Relaxed structures from a DFT study of interstitial Au in HfO2 (P21/c)

They can include metastable forms and reference structures, such as a clean host or a free molecule. Learned potentials proposed many of the starting structures, and made any amorphous part.

A periodic cell (AuHf48O96, charge +3), relaxed in r2SCAN:
145
Lattice="-4.249 10.3634 -5.2171 -4.249 -10.3634 -5.2171 -6.8419 0 10.4537" pbc="T T T"
Hf -7.942 0.202 -8.718
O -8.766 -1.319 -7.65
O -6.864 -4.296 -7.031
O -6.926 0.859 -7.024
Hf -10.358 -0.215 -6.655
Hf -8.035 -2.804 -6.281
Hf -8.049 2.419 -6.274
O -6.314 -1.705 -6.071
O -6.315 3.461 -6.022
O -4.51 -9.094 -5.277
O -4.489 -3.923 -5.34
O -9.595 1.258 -5.316
O -4.492 1.26 -5.349
O -4.508 6.424 -5.327
O -9.132 -1.257 -5.104
O -7.291 -3.445 -4.412
O -7.263 1.748 -4.42
O -7.326 6.894 -4.41
Hf -5.635 -7.523 -4.134
Hf -10.678 -2.418 -4.147
Hf -5.553 -2.382 -4.145
Hf -5.551 2.83 -4.124
Hf -5.649 7.966 -4.115
Hf -8.37 0.216 -3.765
Hf -8.474 -4.962 -3.686
Hf -3.356 -4.959 -3.687
Hf -3.351 0.216 -3.687
Hf -8.478 5.385 -3.678
Hf -3.357 5.401 -3.694
O -6.757 -6.027 -3.41
O -11.801 -0.857 -3.397
O -6.688 -0.85 -3.449
O -6.747 4.317 -3.409
O -9.962 1.32 -2.77
O -5.064 -8.973 -2.652
O -10.044 -3.853 -2.697
O -4.926 -3.848 -2.728
O -4.911 1.345 -2.725
O -4.92 6.533 -2.717
O -9.415 -1.389 -2.55
O -4.434 -6.51 -2.506
O -4.421 -1.339 -2.497
O -9.558 3.831 -2.486
O -4.43 3.864 -2.494
O -7.722 -4.335 -1.792
O -2.614 -4.318 -1.81
O -7.722 0.844 -1.81
O -2.607 0.883 -1.796
O -7.731 6.048 -1.794
Hf -10.786 -0.201 -1.702
O -12.725 0.908 -1.748
Hf -6.005 -5.4 -1.517
Hf -5.988 -0.218 -1.519
Hf -6 4.98 -1.525
Hf -8.843 -2.839 -1.069
Hf -3.808 -2.815 -1.092
Hf -8.83 2.398 -1.087
Hf -3.805 2.381 -1.083
Hf -8.927 7.535 -1.079
O -7.187 -6.917 -0.79
O -12.274 -1.715 -0.844
O -7.158 -1.732 -0.807
O -2.09 -1.735 -0.805
O -7.153 3.471 -0.792
O -2.077 3.47 -0.805
O -7.215 8.617 -0.783
O -10.391 1.27 -0.156
O -10.469 -3.924 -0.089
O -5.37 -3.933 -0.109
O -5.363 1.257 -0.112
O -10.481 6.437 -0.092
O -5.357 6.441 -0.103
Au -12.786 0 0.016
O -9.99 -6.439 0.137
O -4.871 -6.44 0.117
O -9.969 -1.268 0.075
O -4.866 -1.256 0.126
O -9.97 3.94 0.125
O -4.859 3.934 0.123
O -8.152 -3.469 0.819
O -13.252 -3.45 0.802
O -8.139 1.735 0.819
O -3.072 1.734 0.822
O -8.162 6.903 0.819
O -8.165 -8.656 0.868
O -13.295 1.715 0.877
Hf -6.443 -7.557 1.078
Hf -11.47 -2.505 1.109
Hf -6.424 -2.379 1.097
Hf -6.421 2.816 1.106
Hf -11.476 2.866 1.11
Hf -9.299 -4.986 1.542
Hf -9.301 0.222 1.513
Hf -4.242 0.22 1.533
Hf -9.317 5.414 1.54
O -7.614 -6.066 1.827
O -12.845 -0.907 1.782
O -7.622 -0.881 1.81
O -2.507 -0.841 1.824
O -12.734 4.282 1.816
O -7.614 4.319 1.824
O -10.887 -3.869 2.513
O -5.799 -3.862 2.509
O -10.93 1.321 2.464
O -5.808 1.34 2.512
O -10.914 6.518 2.52
O -10.433 -6.493 2.737
O -10.487 -1.346 2.699
O -5.318 -1.343 2.739
O -10.407 3.847 2.731
O -5.303 3.849 2.742
O -10.39 9.044 2.787
O -8.591 -4.319 3.433
O -8.613 0.857 3.414
O -8.587 6.082 3.435
O -3.542 0.85 3.464
Hf -12.021 -5.377 3.709
Hf -6.872 -5.399 3.708
Hf -11.976 -0.178 3.733
Hf -6.878 -0.215 3.702
Hf -12.003 4.95 3.711
Hf -6.874 4.96 3.701
Hf -9.85 -7.857 4.141
Hf -9.752 2.376 4.148
Hf -9.845 7.498 4.141
Hf -9.756 -2.804 4.153
Hf -4.676 2.384 4.16
O -8.067 -6.914 4.448
O -8.052 -1.716 4.432
O -8.043 3.453 4.427
O -6.228 1.243 5.136
O -10.851 -6.438 5.339
O -10.843 -1.242 5.332
O -10.839 3.928 5.343
O -5.737 -1.259 5.364
O -10.929 9.094 5.406
O -9.028 -3.453 6.041
O -9.019 1.717 6.036
Hf -7.319 -2.375 6.319
Hf -7.315 2.805 6.314
Hf -5.095 0.179 6.735
O -8.481 4.32 7.035
O -8.459 -0.856 7.055
O -6.584 1.347 7.769
Hf -7.77 -0.221 8.955

A periodic cell (AuHf48O96, charge +1), relaxed in r2SCAN:
145
Lattice="-4.249 10.3634 -5.2171 -4.249 -10.3634 -5.2171 -6.8419 0 10.4537" pbc="T T T"
Hf -7.591 0.222 -8.921
O -8.676 -1.326 -7.715
O -6.854 -4.307 -7.024
O -6.843 0.901 -7.041
Hf -10.248 -0.217 -6.754
Hf -8.034 -2.804 -6.307
Hf -8.031 2.376 -6.295
O -6.321 -1.706 -6.032
O -6.341 3.489 -5.969
O -4.484 -9.094 -5.33
O -4.508 -3.933 -5.326
O -9.595 1.254 -5.343
O -4.491 1.285 -5.35
O -4.487 6.434 -5.337
O -9.116 -1.254 -5.105
O -7.296 -3.447 -4.412
O -7.292 1.72 -4.412
O -7.266 6.909 -4.436
Hf -5.58 -2.351 -4.153
Hf -5.601 -7.566 -4.135
Hf -10.676 -2.377 -4.133
Hf -5.57 2.807 -4.12
Hf -5.554 7.998 -4.14
Hf -8.47 -4.959 -3.697
Hf -8.458 0.206 -3.694
Hf -3.369 0.251 -3.706
Hf -8.426 5.4 -3.73
Hf -3.345 5.404 -3.692
Hf -3.566 -4.984 -3.61
O -6.749 -6.032 -3.421
O -11.855 -0.878 -3.418
O -6.739 -0.866 -3.419
O -6.726 4.322 -3.415
O -4.91 -9.019 -2.728
O -10.043 -3.847 -2.721
O -4.997 -3.825 -2.697
O -10.026 1.318 -2.728
O -4.925 1.336 -2.725
O -4.913 6.524 -2.729
O -9.491 3.804 -2.554
O -4.496 -6.503 -2.472
O -9.542 -1.343 -2.492
O -4.416 -1.331 -2.516
O -4.426 3.849 -2.495
O -7.755 -4.325 -1.788
O -2.623 -4.336 -1.826
O -12.83 0.849 -1.812
O -7.705 0.843 -1.804
O -2.622 0.884 -1.799
O -7.712 6.048 -1.818
Hf -6.057 -5.397 -1.489
Hf -11.11 -0.228 -1.53
Hf -5.991 -0.23 -1.526
Hf -5.994 4.966 -1.524
Hf -8.902 -2.804 -1.074
Hf -3.765 -2.792 -1.094
Hf -8.861 2.354 -1.091
Hf -3.793 2.381 -1.084
Hf -8.865 7.556 -1.095
O -12.21 3.352 -0.911
O -7.183 -6.932 -0.82
O -12.278 -1.727 -0.799
O -7.172 -1.732 -0.806
O -2.044 -1.718 -0.836
O -7.149 3.441 -0.817
O -2.071 3.459 -0.81
O -7.169 8.637 -0.816
O -10.427 6.419 -0.15
O -10.464 -3.929 -0.096
O -5.337 -3.926 -0.12
O -10.439 1.226 -0.111
O -5.348 1.245 -0.115
O -5.35 6.439 -0.118
O -9.977 -6.437 0.124
O -4.872 -6.438 0.101
O -9.974 -1.269 0.129
O -4.853 -1.266 0.108
O -9.882 3.871 0.075
O -4.862 3.928 0.119
O -8.145 -8.646 0.8
O -13.267 -3.457 0.816
O -8.146 -3.465 0.813
O -13.222 1.663 0.754
O -8.129 1.698 0.805
O -3.052 1.722 0.809
O -8.144 6.898 0.796
Hf -11.494 2.721 1.046
Hf -6.414 -7.593 1.055
Hf -11.548 -2.375 1.099
Hf -6.427 -2.384 1.074
Hf -6.42 2.795 1.084
Hf -9.335 -4.959 1.532
Hf -9.3 0.199 1.532
Hf -4.215 0.207 1.523
Hf -9.285 5.384 1.537
O -7.589 -6.052 1.745
O -12.717 -0.871 1.821
O -7.6 -0.886 1.817
O -2.488 -0.867 1.789
O -7.599 4.3 1.808
O -12.932 4.025 1.969
O -5.753 -3.868 2.462
O -10.885 -3.838 2.519
O -10.87 1.332 2.496
O -5.784 1.322 2.497
O -10.858 6.6 2.527
O -10.399 -6.497 2.742
O -5.292 -1.35 2.727
O -10.406 -1.33 2.74
O -5.298 3.838 2.728
O -10.453 3.868 2.719
O -8.546 -4.298 3.424
O -8.578 0.864 3.43
O -3.474 0.857 3.413
O -8.578 6.044 3.421
Hf -6.776 -5.46 3.541
Hf -11.985 -5.403 3.709
Hf -11.984 -0.203 3.702
Hf -6.859 -0.217 3.697
Hf -6.853 4.966 3.704
Hf -11.987 4.941 3.76
Hf -9.749 -7.999 4.122
Hf -9.778 -2.768 4.147
Hf -9.748 2.383 4.139
Hf -4.656 2.362 4.128
Hf -9.749 7.567 4.147
O -8.034 -1.725 4.443
O -8.039 3.466 4.414
O -6.221 1.259 5.11
O -10.864 -1.213 5.321
O -5.727 -1.247 5.348
O -10.849 3.933 5.344
O -10.835 9.113 5.348
O -10.864 -6.441 5.362
Au -7.935 -4.926 5.881
O -9.033 1.756 6.033
O -9.23 -3.17 6.189
Hf -7.299 2.819 6.311
Hf -7.305 -2.223 6.373
Hf -5.062 0.232 6.748
O -8.438 -0.736 7.025
O -8.466 4.323 7.032
O -6.636 1.366 7.726
O -6.163 -1.282 7.967
Hf -7.734 -0.171 8.948

A periodic cell (AuHf48O96, charge -1), relaxed in r2SCAN:
145
Lattice="-4.249 10.3634 -5.2171 -4.249 -10.3634 -5.2171 -6.8419 0 10.4537" pbc="T T T"
Hf -7.533 0.252 -8.885
O -8.725 -1.369 -7.698
O -6.887 -4.315 -7.017
O -6.959 0.676 -6.838
Hf -10.267 -0.222 -6.742
Hf -8.05 -2.807 -6.292
Hf -8.091 2.327 -6.245
O -6.316 -1.777 -5.979
O -6.359 3.51 -5.984
O -4.476 -9.074 -5.333
O -4.498 -3.862 -5.337
O -9.647 1.234 -5.295
O -4.508 1.28 -5.336
O -4.51 6.44 -5.342
O -9.142 -1.268 -5.069
O -7.316 -3.459 -4.391
O -7.321 1.733 -4.367
O -7.305 6.893 -4.409
Hf -5.596 -7.554 -4.101
Hf -10.726 -2.356 -4.103
Hf -5.602 -2.365 -4.114
Hf -5.589 2.819 -4.131
Hf -5.581 8 -4.122
Hf -8.5 -4.949 -3.686
Hf -3.353 -4.838 -3.728
Hf -8.502 0.209 -3.667
Hf -3.364 0.233 -3.681
Hf -8.482 5.39 -3.678
Hf -3.368 5.395 -3.698
O -6.824 -6.05 -3.406
O -11.911 -0.886 -3.379
O -6.775 -0.873 -3.389
O -6.771 4.309 -3.393
O -5.055 -9.093 -2.681
O -10.077 -3.823 -2.708
O -4.937 -3.823 -2.716
O -4.934 1.337 -2.72
O -10.03 1.358 -2.716
O -4.94 6.5 -2.732
O -4.445 -1.324 -2.478
O -4.451 3.844 -2.498
O -9.569 3.862 -2.469
O -4.633 -6.499 -2.408
O -9.616 -1.291 -2.435
O -12.76 1.049 -2.067
O -7.775 -4.272 -1.798
O -2.639 -4.323 -1.802
O -7.71 0.868 -1.796
O -2.624 0.873 -1.788
O -7.737 6.049 -1.792
Hf -6.081 -5.379 -1.496
Hf -11.235 -0.158 -1.468
Hf -6.01 -0.224 -1.509
Hf -6.002 4.979 -1.521
Hf -8.95 -2.779 -1.061
Hf -3.798 -2.806 -1.067
Hf -8.844 2.387 -1.116
Hf -3.798 2.38 -1.074
Hf -8.912 7.546 -1.069
O -7.231 -6.87 -0.777
O -12.324 -1.71 -0.774
O -7.213 -1.712 -0.779
O -2.083 -1.722 -0.808
O -7.157 3.466 -0.798
O -2.098 3.458 -0.8
O -7.216 8.64 -0.779
O -12.296 3.428 -0.749
O -10.487 -3.927 -0.095
O -5.376 -3.925 -0.099
O -10.331 1.264 -0.142
O -5.364 1.253 -0.107
O -10.496 6.441 -0.085
O -5.375 6.445 -0.111
O -10.001 -6.437 0.137
O -4.888 -1.267 0.122
O -9.932 3.932 0.107
O -4.877 3.935 0.119
O -4.914 -6.452 0.165
O -10.025 -1.252 0.171
O -12.859 1.009 0.32
O -8.146 -8.667 0.714
O -13.282 -3.48 0.812
O -8.177 -3.468 0.832
O -8.135 1.729 0.829
O -3.057 1.717 0.812
O -8.181 6.894 0.821
Hf -11.379 2.686 0.996
Hf -6.469 -7.559 1.108
Hf -11.573 -2.378 1.126
Hf -6.449 -2.393 1.096
Hf -6.445 2.822 1.102
Hf -9.299 0.196 1.541
Hf -4.229 0.213 1.528
Hf -9.355 -4.978 1.553
Hf -9.359 5.404 1.552
O -12.47 4.697 1.653
O -7.608 -0.882 1.822
O -2.541 -0.901 1.811
O -7.633 4.323 1.818
O -7.649 -6.074 1.855
Au -13.757 2.887 1.89
O -12.774 -0.996 1.952
O -10.915 -3.857 2.512
O -5.812 -3.861 2.515
O -10.882 1.277 2.495
O -5.799 1.338 2.494
O -10.874 6.584 2.542
O -10.423 -6.533 2.75
O -5.313 -1.348 2.729
O -10.41 3.806 2.733
O -5.333 3.863 2.735
O -10.414 9.071 2.746
O -10.403 -1.345 2.757
O -8.58 0.867 3.434
O -3.507 0.857 3.406
O -8.609 6.052 3.439
O -8.614 -4.32 3.465
Hf -12.003 -5.395 3.718
Hf -6.892 -5.403 3.736
Hf -6.867 -0.22 3.702
Hf -11.981 4.994 3.691
Hf -6.896 4.972 3.714
Hf -12.006 -0.253 3.758
Hf -9.771 -2.778 4.142
Hf -9.771 2.364 4.148
Hf -4.664 2.374 4.118
Hf -9.727 -8.07 4.156
Hf -9.783 7.576 4.16
O -8.045 -1.71 4.425
O -8.059 3.462 4.436
O -6.239 1.263 5.102
O -10.953 -6.309 5.33
O -5.748 -1.262 5.329
O -10.853 3.93 5.343
O -10.869 -1.22 5.365
O -10.875 9.123 5.359
O -9.033 1.728 6.048
O -9.082 -3.314 6.068
Hf -7.301 -2.34 6.332
Hf -7.313 2.816 6.332
Hf -5.101 0.243 6.693
O -8.474 -0.837 7.045
O -8.493 4.307 7.046
O -6.667 1.324 7.726
Hf -7.742 -0.204 8.944

A periodic cell (AuHf48O96, charge -3), relaxed in r2SCAN:
145
Lattice="-4.249 10.3634 -5.2171 -4.249 -10.3634 -5.2171 -6.8419 0 10.4537" pbc="T T T"
Hf -7.593 0.13 -8.946
O -8.733 -1.388 -7.716
O -6.89 -4.339 -7.01
O -7.005 0.637 -6.847
Hf -10.266 -0.21 -6.737
Hf -8.051 -2.824 -6.291
Hf -8.124 2.35 -6.342
O -6.331 3.448 -6.05
O -6.301 -1.806 -6.017
O -4.574 -9.105 -5.33
O -4.497 -3.899 -5.327
O -9.667 1.222 -5.286
O -4.5 1.262 -5.338
O -4.51 6.407 -5.327
O -9.131 -1.277 -5.078
O -7.311 -3.458 -4.402
O -7.322 1.731 -4.395
O -7.331 6.87 -4.418
Hf -5.503 -7.574 -4.089
Hf -5.583 -2.381 -4.123
Hf -10.714 -2.309 -4.065
Hf -5.616 2.792 -4.148
Hf -5.62 7.962 -4.131
Hf -8.489 -4.951 -3.689
Hf -3.35 -4.944 -3.678
Hf -8.496 0.214 -3.681
Hf -3.364 0.221 -3.684
Hf -8.512 5.365 -3.689
Hf -3.37 5.377 -3.686
O -6.823 -6.048 -3.409
O -6.759 -0.882 -3.406
O -6.77 4.315 -3.42
O -11.965 -0.869 -3.31
O -5.167 -9.086 -2.652
O -10.094 -3.819 -2.708
O -4.936 -3.804 -2.71
O -4.93 1.333 -2.736
O -9.974 1.354 -2.711
O -4.948 6.486 -2.725
O -9.608 -1.298 -2.464
O -4.435 -1.318 -2.486
O -4.458 3.84 -2.496
O -9.561 3.854 -2.477
O -4.619 -6.39 -2.41
O -12.558 1.418 -2.322
O -7.798 -4.252 -1.805
O -2.64 -4.336 -1.767
O -7.69 0.872 -1.803
O -2.619 0.87 -1.806
O -7.738 6.056 -1.792
Hf -6.111 -5.38 -1.482
Hf -6.007 -0.226 -1.526
Hf -6.008 4.972 -1.525
Hf -11.468 -0.073 -1.41
Hf -3.814 -2.815 -1.082
Hf -8.981 -2.742 -1.075
Hf -8.866 2.363 -1.134
Hf -3.768 2.379 -1.07
Hf -8.906 7.564 -1.072
O -7.252 -6.879 -0.795
O -12.232 -1.877 -0.815
O -7.22 -1.705 -0.789
O -2.111 -1.725 -0.817
O -7.158 3.444 -0.831
O -2.078 3.464 -0.795
O -12.175 3.45 -0.745
O -7.236 8.677 -0.738
O -13.215 0.435 -0.302
O -10.472 -3.952 -0.086
O -5.396 -3.923 -0.098
O -10.422 1.299 -0.109
O -5.361 1.253 -0.128
O -5.385 6.444 -0.109
O -9.985 -6.451 0.127
O -4.899 -1.271 0.106
O -4.886 3.936 0.109
O -9.82 4.04 0.066
O -4.959 -6.464 0.167
O -10.019 -1.246 0.189
O -8.106 -8.766 0.544
O -13.296 -3.48 0.842
O -8.181 -3.455 0.833
O -8.162 1.727 0.81
O -3.052 1.713 0.795
O -8.167 6.936 0.835
Hf -6.509 -7.614 1.117
Hf -11.551 -2.406 1.12
Hf -6.458 -2.39 1.086
Hf -11.195 2.84 1.1
Hf -6.455 2.82 1.07
Hf -9.322 0.189 1.549
Hf -4.215 0.22 1.498
Hf -9.342 -4.989 1.551
Hf -9.312 5.462 1.553
Au -13.627 2.526 1.738
O -12.533 4.591 1.744
O -7.639 -6.067 1.829
O -7.611 -0.873 1.818
O -2.555 -0.935 1.808
O -7.617 4.328 1.805
O -12.727 -0.953 1.887
O -10.908 -3.866 2.518
O -5.805 -3.854 2.5
O -10.837 1.328 2.517
O -5.822 1.336 2.462
O -10.88 6.57 2.54
O -10.421 -6.542 2.728
O -5.32 -1.355 2.725
O -5.335 3.868 2.708
O -10.401 9.054 2.747
O -10.4 -1.351 2.768
O -10.35 3.861 2.764
O -3.531 0.836 3.347
O -8.57 0.862 3.445
O -8.603 -4.319 3.455
O -8.604 6.023 3.453
Hf -11.977 -5.421 3.727
Hf -6.863 -5.389 3.725
Hf -12.045 -0.236 3.731
Hf -6.869 -0.23 3.698
Hf -11.993 4.976 3.716
Hf -6.878 4.965 3.712
Hf -4.667 2.357 4.059
Hf -9.605 -8.084 4.213
Hf -9.778 -2.801 4.162
Hf -9.751 2.36 4.175
Hf -9.777 7.562 4.164
O -8.053 -1.717 4.426
O -8.042 3.458 4.441
O -6.238 -3.873 5.129
O -6.25 1.277 5.084
O -10.87 -6.345 5.301
O -5.752 -1.234 5.323
O -10.927 9.023 5.34
O -10.872 -1.237 5.366
O -10.855 3.908 5.35
O -9.067 -3.371 6.078
O -9.02 1.72 6.051
Hf -7.311 -2.348 6.331
Hf -7.291 2.814 6.342
Hf -5.103 0.292 6.676
O -8.475 -0.842 7.038
O -8.493 4.294 7.043
O -6.636 1.292 7.723
Hf -7.719 -0.207 8.95

A periodic cell (AuHf48O96, charge -2, atomic moments summing to 0.8 μB), relaxed in r2SCAN:
145
Lattice="-4.249 10.3634 -5.2171 -4.249 -10.3634 -5.2171 -6.8419 0 10.4537" pbc="T T T"
Hf -7.576 0.1 -8.948
O -8.729 -1.389 -7.722
O -6.888 -4.338 -7.012
Hf -10.261 -0.207 -6.756
O -6.99 0.626 -6.821
Hf -8.051 -2.826 -6.289
Hf -8.091 2.338 -6.299
O -6.295 -1.814 -6.013
O -6.328 3.465 -6.034
O -4.56 -9.092 -5.335
O -4.486 -3.897 -5.333
O -9.65 1.223 -5.305
O -4.496 1.265 -5.333
O -4.509 6.416 -5.332
O -9.136 -1.277 -5.08
O -7.309 -3.464 -4.402
O -7.321 1.736 -4.378
O -7.328 6.875 -4.422
Hf -5.556 -7.573 -4.118
Hf -5.589 -2.38 -4.125
Hf -10.714 -2.306 -4.071
Hf -5.606 2.803 -4.14
Hf -5.617 7.96 -4.134
Hf -8.497 -4.948 -3.689
Hf -3.353 -4.909 -3.701
Hf -8.502 0.206 -3.676
Hf -3.362 0.223 -3.685
Hf -8.508 5.372 -3.69
Hf -3.366 5.384 -3.69
O -6.818 -6.056 -3.416
O -6.763 -0.882 -3.408
O -6.771 4.319 -3.418
O -11.956 -0.867 -3.32
O -5.08 -9.086 -2.691
O -10.081 -3.815 -2.709
O -4.929 -3.82 -2.723
O -4.931 1.333 -2.733
O -9.983 1.359 -2.719
O -4.944 6.489 -2.727
O -9.606 -1.291 -2.462
O -4.439 -1.325 -2.491
O -4.459 3.84 -2.503
O -9.562 3.861 -2.48
O -4.572 -6.438 -2.448
O -12.583 1.38 -2.305
O -7.777 -4.261 -1.809
O -2.637 -4.327 -1.783
O -7.696 0.867 -1.8
O -2.623 0.868 -1.805
O -7.737 6.061 -1.794
Hf -6.081 -5.391 -1.508
Hf -6.008 -0.228 -1.527
Hf -6.01 4.977 -1.528
Hf -11.439 -0.077 -1.416
Hf -3.812 -2.813 -1.084
Hf -8.969 -2.749 -1.08
Hf -8.862 2.364 -1.137
Hf -3.788 2.379 -1.084
Hf -8.903 7.569 -1.079
O -7.238 -6.873 -0.803
O -12.244 -1.855 -0.815
O -7.216 -1.709 -0.793
O -2.108 -1.725 -0.819
O -7.162 3.449 -0.828
O -2.088 3.46 -0.808
O -7.228 8.688 -0.75
O -12.204 3.453 -0.734
O -13.167 0.485 -0.22
O -10.473 -3.944 -0.091
O -5.39 -3.931 -0.11
O -5.364 1.249 -0.127
O -10.421 1.316 -0.112
O -5.382 6.443 -0.109
O -9.983 -6.448 0.125
O -4.895 -1.274 0.103
O -4.885 3.934 0.107
O -9.843 4.026 0.078
O -4.936 -6.463 0.154
O -10.025 -1.236 0.181
O -8.096 -8.756 0.549
O -13.295 -3.472 0.837
O -8.183 -3.455 0.828
O -8.164 1.733 0.811
O -3.062 1.72 0.789
O -8.165 6.938 0.825
Hf -6.497 -7.601 1.102
Hf -11.548 -2.405 1.115
Hf -6.46 -2.39 1.081
Hf -6.454 2.821 1.071
Hf -11.224 2.858 1.086
Hf -9.343 -4.987 1.547
Hf -9.327 0.198 1.545
Hf -4.223 0.214 1.497
Hf -9.306 5.465 1.549
O -12.536 4.588 1.741
O -7.641 -6.075 1.832
O -7.615 -0.87 1.811
O -2.548 -0.923 1.798
Au -13.652 2.55 1.756
O -7.614 4.333 1.804
O -12.727 -0.958 1.904
O -10.908 -3.863 2.514
O -5.806 -3.85 2.497
O -10.866 1.33 2.511
O -5.813 1.337 2.465
O -10.876 6.576 2.532
O -10.424 -6.536 2.732
O -5.317 -1.345 2.719
O -5.331 3.87 2.707
O -10.397 9.066 2.747
O -10.399 -1.346 2.762
O -10.355 3.863 2.755
O -3.501 0.86 3.333
O -8.601 -4.316 3.449
O -8.578 0.87 3.437
O -8.602 6.029 3.448
Hf -11.979 -5.418 3.72
Hf -6.871 -5.388 3.716
Hf -6.872 -0.223 3.691
Hf -11.989 4.987 3.716
Hf -6.876 4.967 3.711
Hf -12.029 -0.244 3.753
Hf -9.771 -2.795 4.15
Hf -4.66 2.364 4.061
Hf -9.632 -8.097 4.196
Hf -9.754 2.366 4.174
Hf -9.774 7.566 4.157
O -8.051 -1.71 4.422
O -8.044 3.462 4.439
O -6.235 -3.881 5.122
O -6.244 1.279 5.081
O -10.902 -6.348 5.329
O -5.75 -1.235 5.318
O -10.85 3.915 5.347
O -10.924 9.037 5.337
O -10.869 -1.236 5.365
O -9.018 1.72 6.049
O -9.058 -3.369 6.069
Hf -7.3 -2.341 6.324
Hf -7.292 2.817 6.337
Hf -5.098 0.291 6.669
O -8.473 -0.844 7.037
O -8.492 4.299 7.039
O -6.637 1.297 7.725
Hf -7.73 -0.206 8.943

A periodic cell (AuHf48O96, atomic moments summing to 0.8 μB), relaxed in r2SCAN:
145
Lattice="-4.249 10.3634 -5.2171 -4.249 -10.3634 -5.2171 -6.8419 0 10.4537" pbc="T T T"
Hf -7.589 0.225 -8.932
O -8.674 -1.328 -7.717
O -6.855 -4.31 -7.026
O -6.84 0.909 -7.042
Hf -10.232 -0.205 -6.751
Hf -8.025 -2.8 -6.307
Hf -8.012 2.386 -6.29
O -6.312 -1.707 -6.034
O -6.365 3.524 -5.884
O -4.497 -9.106 -5.338
O -4.509 -3.948 -5.327
O -9.585 1.268 -5.344
O -4.493 1.292 -5.347
O -4.49 6.43 -5.34
O -9.092 -1.244 -5.102
O -7.285 -3.448 -4.411
O -7.284 1.713 -4.404
O -7.268 6.904 -4.436
Hf -5.607 -7.575 -4.136
Hf -10.663 -2.366 -4.125
Hf -5.566 -2.356 -4.149
Hf -5.569 2.814 -4.099
Hf -5.555 7.99 -4.143
Hf -8.467 -4.955 -3.697
Hf -8.454 0.215 -3.688
Hf -3.361 0.247 -3.708
Hf -8.437 5.399 -3.713
Hf -3.348 5.407 -3.699
Hf -3.552 -5.032 -3.595
O -6.756 -6.037 -3.42
O -11.846 -0.866 -3.418
O -6.736 -0.87 -3.416
O -6.737 4.314 -3.38
O -4.905 -9.024 -2.74
O -10.033 -3.841 -2.716
O -4.993 -3.834 -2.697
O -10.027 1.326 -2.725
O -4.919 1.331 -2.718
O -4.911 6.523 -2.73
O -4.526 -6.511 -2.454
O -9.539 -1.333 -2.484
O -4.417 -1.331 -2.512
O -9.506 3.825 -2.525
O -4.425 3.85 -2.49
O -7.752 -4.319 -1.792
O -2.625 -4.342 -1.822
O -12.844 0.828 -1.814
O -7.705 0.851 -1.8
O -2.618 0.88 -1.802
O -7.693 6.064 -1.819
Hf -6.061 -5.394 -1.478
Hf -11.115 -0.22 -1.52
Hf -5.995 -0.226 -1.524
Hf -5.994 4.968 -1.513
Hf -8.905 -2.8 -1.074
Hf -3.767 -2.801 -1.1
Hf -8.878 2.365 -1.082
Hf -3.795 2.375 -1.084
Hf -8.839 7.569 -1.099
O -12.206 3.308 -0.947
O -7.191 -6.921 -0.805
O -12.28 -1.728 -0.798
O -7.172 -1.729 -0.808
O -2.046 -1.722 -0.836
O -7.15 3.444 -0.808
O -2.079 3.458 -0.811
O -7.143 8.661 -0.802
O -10.291 6.441 -0.17
O -10.466 -3.927 -0.1
O -5.338 -3.921 -0.12
O -10.441 1.228 -0.109
O -5.35 1.245 -0.11
O -5.336 6.446 -0.117
O -9.98 -6.437 0.122
O -4.879 -6.433 0.12
O -9.975 -1.268 0.133
O -4.854 -1.267 0.109
O -9.868 3.862 0.087
O -4.861 3.928 0.123
O -13.227 1.644 0.73
O -8.148 -8.64 0.805
O -13.267 -3.459 0.814
O -8.143 -3.464 0.794
O -8.127 1.698 0.81
O -3.055 1.716 0.805
O -8.1 6.908 0.814
Hf -11.541 2.79 1.047
Hf -6.423 -7.569 1.081
Hf -11.55 -2.373 1.099
Hf -6.43 -2.382 1.079
Hf -6.428 2.803 1.088
Hf -9.333 -4.951 1.529
Hf -9.316 0.214 1.529
Hf -4.219 0.205 1.526
Hf -9.301 5.398 1.511
O -7.593 -6.037 1.762
O -12.72 -0.873 1.823
O -7.607 -0.883 1.816
O -2.489 -0.87 1.792
O -7.6 4.309 1.804
O -12.997 3.883 2.112
O -5.75 -3.857 2.459
O -10.903 -3.837 2.515
O -5.782 1.326 2.499
O -10.875 1.351 2.493
O -10.849 6.6 2.525
O -10.403 -6.495 2.743
O -10.407 -1.33 2.744
O -5.29 -1.337 2.724
O -5.296 3.841 2.728
O -10.441 3.883 2.725
O -10.411 9.073 2.742
O -8.552 -4.252 3.366
O -8.582 0.865 3.43
O -3.465 0.868 3.41
O -8.574 6.049 3.417
Hf -6.805 -5.425 3.606
Hf -11.984 -5.406 3.71
Hf -11.981 -0.193 3.698
Hf -6.864 -0.219 3.695
Hf -12.002 4.917 3.741
Hf -6.86 4.969 3.695
Hf -9.748 -8.008 4.117
Hf -9.755 2.388 4.131
Hf -4.656 2.366 4.132
Hf -9.752 7.559 4.141
Hf -9.781 -2.774 4.155
O -8.032 -1.734 4.437
O -8.04 3.467 4.41
O -6.222 1.262 5.105
O -10.872 -1.2 5.317
O -5.726 -1.238 5.343
O -10.847 3.927 5.346
O -10.837 9.109 5.346
O -10.876 -6.467 5.368
Au -8.023 -4.879 5.886
O -9.031 1.755 6.029
O -9.279 -3.115 6.221
Hf -7.298 2.82 6.307
Hf -7.307 -2.251 6.356
Hf -5.063 0.228 6.744
O -8.427 -0.737 7.017
O -8.472 4.319 7.03
O -6.636 1.366 7.72
Hf -7.731 -0.183 8.938
